Relaxed structures: In3Te4

In In3Te4, one In atom in 12 (site 1 of 2) was replaced by Sr or Gd. All runs used one cell of 28 atoms, in which the atoms and the lattice relaxed.

In3Te4 (R-3m), relaxed in rVV10:
{"group": "R-3m", "cell": {"a": 4.396, "c": 40.59}, "sites": [["In", "3a", 0, 0, 0], ["In", "6c", 0, 0, 0.4282], ["Te", "6c", 0, 0, 0.1315], ["Te", "6c", 0, 0, 0.2895]]}

Sr substituting for In (site 1 of 2) in In3Te4 (R-3m), 1 in 12, relaxed in rVV10:
{"group": "R-3m", "cell": {"a": 8.843, "c": 40.683}, "sites": [["In", "6c", 0, 0, 0.4321], ["In", "9e", 0, 0.5, 0], ["In", "18h", 0.0006, 0.5003, 0.428], ["Sr", "3a", 0, 0, 0], ["Te", "6c", 0, 0, 0.1308], ["Te", "6c", 0, 0, 0.2894], ["Te", "18h", 0.0052, 0.5026, 0.8673], ["Te", "18h", 0.0161, 0.5081, 0.287]]}

Sr substituting for In (site 1 of 2) in In3Te4 (R-3m), 1 in 12, relaxed in r2SCAN+D3(BJ):
{"group": "R-3m", "cell": {"a": 8.618, "c": 41.115}, "sites": [["In", "6c", 0, 0, 0.4293], ["In", "9e", 0, 0.5, 0], ["In", "18h", 0.001, 0.5005, 0.4257], ["Sr", "3a", 0, 0, 0], ["Te", "6c", 0, 0, 0.1271], ["Te", "6c", 0, 0, 0.2908], ["Te", "18h", 0.0049, 0.5024, 0.8711], ["Te", "18h", 0.0178, 0.5089, 0.2882]]}

Gd substituting for In (site 1 of 2) in In3Te4 (R-3m), 1 in 12, spin-polarized, relaxed in rVV10:
{"group": "R-3m", "cell": {"a": 8.824, "c": 40.884}, "sites": [["Gd", "3a", 0, 0, 0], ["In", "6c", 0, 0, 0.4338], ["In", "9e", 0, 0.5, 0], ["In", "18h", 0.0007, 0.5004, 0.4274], ["Te", "6c", 0, 0, 0.1306], ["Te", "6c", 0, 0, 0.2892], ["Te", "18h", 0.0031, 0.5015, 0.289], ["Te", "18h", 0.0068, 0.5034, 0.8678]]}

Gd substituting for In (site 1 of 2) in In3Te4 (R-3m), 1 in 12, spin-polarized, relaxed in r2SCAN+D3(BJ):
{"group": "R-3m", "cell": {"a": 8.606, "c": 41.19}, "sites": [["Gd", "3a", 0, 0, 0], ["In", "6c", 0, 0, 0.4321], ["In", "9e", 0, 0.5, 0], ["In", "18h", 0.0003, 0.5001, 0.4247], ["Te", "6c", 0, 0, 0.1268], ["Te", "6c", 0, 0, 0.2904], ["Te", "18h", 0.0058, 0.5029, 0.2899], ["Te", "18h", 0.0078, 0.5039, 0.8714]]}
